Relaxed structures: In5Ga3P4As4

One point defect at a time was put into In5Ga3P4As4: Ga vacancy (site 3 of 3); Ga-on-In antisite (site 2 of 5). The perfect cell has 32 atoms. Its lattice was held, and the atoms relaxed.

In5Ga3P4As4 (Cm), relaxed in r2SCAN:
{"group": "Cm", "cell": {"a": 27.11, "b": 4.132, "c": 7.152, "beta": 95.11}, "sites": [["As", "2a", 0.1498, 0.5, 0.2166], ["As", "2a", 0.1558, 0, 0.7207], ["As", "2a", 0.2769, 0.5, 0.6057], ["As", "2a", 0.4102, 0.5, 0.9701], ["Ga", "2a", 0.1237, 0, 0.3795], ["Ga", "2a", 0.1246, 0.5, 0.8716], ["Ga", "2a", 0.2477, 0, 0.7563], ["In", "2a", 0.0015, 0.5, 0.4991], ["In", "2a", 0.0072, 0, 0.0034], ["In", "2a", 0.2468, 0.5, 0.2432], ["In", "2a", 0.373, 0, 0.1247], ["In", "2a", 0.3744, 0.5, 0.6218], ["P", "2a", 0.0362, 0, 0.3504], ["P", "2a", 0.0373, 0.5, 0.8409], ["P", "2a", 0.2782, 0, 0.0791], ["P", "2a", 0.4067, 0, 0.4668]]}

In5Ga3P4As4 (Cm), relaxed in PBEsol:
{"group": "Cm", "cell": {"a": 27.004, "b": 4.119, "c": 7.125, "beta": 95.09}, "sites": [["As", "2a", 0.0897, 0, 0.0297], ["As", "2a", 0.223, 0, 0.3946], ["As", "2a", 0.3441, 0.5, 0.2791], ["As", "2a", 0.3503, 0, 0.7835], ["Ga", "2a", 0.2521, 0.5, 0.2435], ["Ga", "2a", 0.3754, 0, 0.1288], ["Ga", "2a", 0.3762, 0.5, 0.6202], ["In", "2a", 0.1255, 0, 0.3784], ["In", "2a", 0.127, 0.5, 0.8751], ["In", "2a", 0.2531, 0, 0.757], ["In", "2a", 0.4926, 0.5, 0.9964], ["In", "2a", 0.4986, 0, 0.5012], ["P", "2a", 0.0934, 0.5, 0.5332], ["P", "2a", 0.2217, 0.5, 0.9203], ["P", "2a", 0.4629, 0, 0.1595], ["P", "2a", 0.4638, 0.5, 0.6494]]}

In5Ga3P4As4 (Cm), relaxed in r2SCAN+D3(BJ):
{"group": "Cm", "cell": {"a": 26.987, "b": 4.112, "c": 7.118, "beta": 95.11}, "sites": [["As", "2a", 0.1497, 0.5, 0.2167], ["As", "2a", 0.1558, 0, 0.7208], ["As", "2a", 0.2768, 0.5, 0.6057], ["As", "2a", 0.4103, 0.5, 0.9702], ["Ga", "2a", 0.1238, 0, 0.3797], ["Ga", "2a", 0.1247, 0.5, 0.8716], ["Ga", "2a", 0.2476, 0, 0.7561], ["In", "2a", 0.0014, 0.5, 0.499], ["In", "2a", 0.0074, 0, 0.0035], ["In", "2a", 0.2468, 0.5, 0.2432], ["In", "2a", 0.3729, 0, 0.1245], ["In", "2a", 0.3743, 0.5, 0.622], ["P", "2a", 0.0363, 0, 0.3506], ["P", "2a", 0.0373, 0.5, 0.8406], ["P", "2a", 0.2782, 0, 0.0789], ["P", "2a", 0.4066, 0, 0.4668]]}

A neutral Ga vacancy (site 3 of 3) in In5Ga3P4As4 (Cm), 32-atom cell, spin-polarized, relaxed in r2SCAN:
31
Lattice="-0.6337 -4.1321 7.1235 0.6337 -4.1321 -7.1235 13.555 2.066 -0.0061" pbc="T T T"
As 9.782 -2.061 -5.289
In 3.812 -4.129 -4.424
As 6.459 -4.122 -4.334
In 13.755 -4.032 -3.485
In 13.769 -0.103 -3.475
P 2.799 -2.085 -3.312
P 12.467 -2.067 -2.476
In 7.088 -4.122 -1.753
In 7.072 -0.007 -1.763
As 9.702 -4.165 -1.509
As 9.687 0.029 -1.517
In 3.509 -6.194 -0.909
In 3.544 -2.07 -0.889
P 6.05 -6.195 -0.631
P 6.095 -2.066 -0.582
In 13.327 -2.065 -0.094
In 13.359 -6.202 -0.006
As 2.398 -4.129 0.2
As 2.43 -0.003 0.216
Ga 10.162 -4.115 0.928
Ga 10.143 -0.017 0.922
P 12.491 -4.125 1.173
P 12.472 -0.01 1.165
Ga 6.686 -6.19 1.666
Ga 6.702 -2.071 1.725
As 9.18 -2.07 2.011
In 3.108 -4.133 2.698
As 5.779 -4.138 2.784
P 2.148 -2.045 3.791
Ga 9.871 -2.069 4.443
P 12.209 -2.069 4.636

A neutral Ga vacancy (site 3 of 3) in In5Ga3P4As4 (Cm), 32-atom cell, spin-polarized, relaxed in PBEsol (doubtful):
31
Lattice="-0.6299 -4.1194 7.0972 0.6299 -4.1194 -7.0972 13.5021 2.0597 -0.0037" pbc="T T T"
As 9.8 -2.054 -5.057
In 3.798 -4.118 -4.404
As 6.437 -4.106 -4.315
In 13.667 -4.014 -3.463
In 13.661 -0.123 -3.457
P 2.751 -2.091 -3.298
P 12.267 -2.077 -2.455
In 7.121 -4.081 -1.757
In 7.098 -0.015 -1.76
As 9.755 -4.007 -1.59
As 9.729 -0.112 -1.595
In 3.567 -6.168 -0.907
In 3.541 -2.065 -0.894
P 6.114 -6.162 -0.62
P 6.082 -2.056 -0.585
In 13.243 -2.064 -0.094
In 13.303 -6.182 -0.007
As 2.379 -4.125 0.189
As 2.433 0.01 0.207
Ga 10.062 -4.147 0.889
Ga 10.049 0.03 0.884
P 12.408 -4.121 1.167
P 12.398 -0.006 1.161
Ga 6.719 -6.165 1.693
Ga 6.69 -2.067 1.722
As 9.161 -2.063 1.992
In 3.078 -4.125 2.694
As 5.748 -4.127 2.782
P 2.126 -2.034 3.791
Ga 9.772 -2.064 4.452
P 12.13 -2.067 4.62

A neutral Ga vacancy (site 3 of 3) in In5Ga3P4As4 (Cm), 32-atom cell, spin-polarized, relaxed in r2SCAN+D3(BJ):
31
Lattice="-0.6306 -4.1122 7.0895 0.6306 -4.1122 -7.0895 13.4937 2.0561 -0.0057" pbc="T T T"
As 9.747 -2.05 -5.223
In 3.798 -4.11 -4.401
As 6.431 -4.101 -4.315
In 13.683 -4.01 -3.464
In 13.694 -0.108 -3.454
P 2.773 -2.081 -3.293
P 12.364 -2.06 -2.459
In 7.077 -4.093 -1.751
In 7.056 -0.013 -1.761
As 9.687 -4.108 -1.523
As 9.667 -0.005 -1.531
In 3.513 -6.163 -0.903
In 3.532 -2.061 -0.883
P 6.048 -6.162 -0.632
P 6.07 -2.057 -0.582
In 13.259 -2.057 -0.091
In 13.301 -6.171 -0.003
As 2.382 -4.112 0.195
As 2.424 0 0.213
Ga 10.106 -4.1 0.918
Ga 10.086 -0.01 0.911
P 12.428 -4.107 1.171
P 12.411 -0.008 1.163
Ga 6.666 -6.158 1.663
Ga 6.672 -2.063 1.717
As 9.138 -2.06 1.999
In 3.082 -4.115 2.687
As 5.744 -4.12 2.769
P 2.131 -2.032 3.778
Ga 9.816 -2.059 4.423
P 12.148 -2.06 4.616

A neutral Ga-on-In antisite (site 2 of 5) in In5Ga3P4As4 (Cm), 32-atom cell, relaxed in r2SCAN:
32
Lattice="-0.6337 -4.1321 7.1235 0.6337 -4.1321 -7.1235 13.555 2.066 -0.0061" pbc="T T T"
As 9.792 -2.064 -5.132
In 3.758 -4.107 -4.417
As 6.411 -4.121 -4.304
In 13.828 -4.132 -3.559
P 2.652 -2.067 -3.346
Ga 10.489 -2.046 -2.713
P 12.858 -1.974 -2.545
In 7.067 -4.128 -1.733
In 7.016 -0.004 -1.738
As 9.706 -4.131 -1.541
As 9.633 -0.002 -1.548
In 3.539 -6.194 -0.892
In 3.486 -2.069 -0.93
P 6.083 -6.191 -0.568
P 6.042 -2.073 -0.586
In 13.37 -6.197 -0.03
In 13.367 -2.067 -0.03
As 2.42 -4.134 0.208
As 2.429 0.003 0.209
Ga 10.131 -4.13 0.938
Ga 10.09 -0.002 0.912
P 12.44 -0.001 1.128
P 12.49 -4.132 1.232
Ga 6.684 -6.197 1.739
Ga 6.646 -2.068 1.729
As 9.135 -2.069 1.986
In 3.114 -4.157 2.703
As 5.762 -4.144 2.811
Ga 13.164 -4.132 3.556
P 2.191 -2.065 3.799
Ga 9.846 -2.087 4.407
P 12.22 -2.158 4.578

A neutral Ga-on-In antisite (site 2 of 5) in In5Ga3P4As4 (Cm), 32-atom cell, relaxed in PBEsol:
32
Lattice="-0.6299 -4.1194 7.0972 0.6299 -4.1194 -7.0972 13.5021 2.0597 -0.0037" pbc="T T T"
As 9.752 -2.058 -5.113
In 3.74 -4.094 -4.398
As 6.382 -4.108 -4.286
In 13.777 -4.12 -3.541
P 2.644 -2.06 -3.332
Ga 10.446 -2.04 -2.703
P 12.81 -1.969 -2.534
In 7.041 -4.115 -1.724
In 6.988 -0.004 -1.729
As 9.672 -4.118 -1.533
As 9.599 -0.002 -1.54
In 3.527 -6.175 -0.89
In 3.475 -2.063 -0.927
P 6.059 -6.171 -0.569
P 6.018 -2.067 -0.587
In 13.314 -6.177 -0.029
In 13.311 -2.062 -0.029
As 2.409 -4.122 0.208
As 2.419 0.003 0.208
Ga 10.092 -4.117 0.938
Ga 10.051 -0.002 0.913
P 12.397 -0.001 1.128
P 12.446 -4.119 1.23
Ga 6.654 -6.178 1.733
Ga 6.614 -2.061 1.723
As 9.097 -2.062 1.979
In 3.101 -4.145 2.696
As 5.737 -4.131 2.803
Ga 13.118 -4.119 3.547
P 2.184 -2.059 3.787
Ga 9.806 -2.08 4.39
P 12.175 -2.15 4.562

A neutral Ga-on-In antisite (site 2 of 5) in In5Ga3P4As4 (Cm), 32-atom cell, relaxed in r2SCAN+D3(BJ):
32
Lattice="-0.6306 -4.1122 7.0895 0.6306 -4.1122 -7.0895 13.4937 2.0561 -0.0057" pbc="T T T"
As 9.747 -2.054 -5.107
In 3.742 -4.086 -4.396
As 6.382 -4.101 -4.284
In 13.768 -4.113 -3.54
P 2.638 -2.057 -3.33
Ga 10.44 -2.036 -2.701
P 12.8 -1.964 -2.534
In 7.039 -4.108 -1.725
In 6.985 -0.004 -1.731
As 9.666 -4.111 -1.534
As 9.591 -0.002 -1.541
In 3.526 -6.164 -0.887
In 3.472 -2.06 -0.926
P 6.058 -6.16 -0.564
P 6.016 -2.064 -0.583
In 13.307 -6.167 -0.03
In 13.303 -2.058 -0.031
As 2.406 -4.114 0.207
As 2.416 0.003 0.208
Ga 10.083 -4.11 0.935
Ga 10.042 -0.002 0.909
P 12.383 -0.001 1.124
P 12.432 -4.112 1.228
Ga 6.655 -6.167 1.732
Ga 6.615 -2.058 1.722
As 9.092 -2.059 1.977
In 3.101 -4.138 2.69
As 5.736 -4.124 2.797
Ga 13.106 -4.112 3.54
P 2.183 -2.055 3.782
Ga 9.801 -2.077 4.385
P 12.164 -2.148 4.555
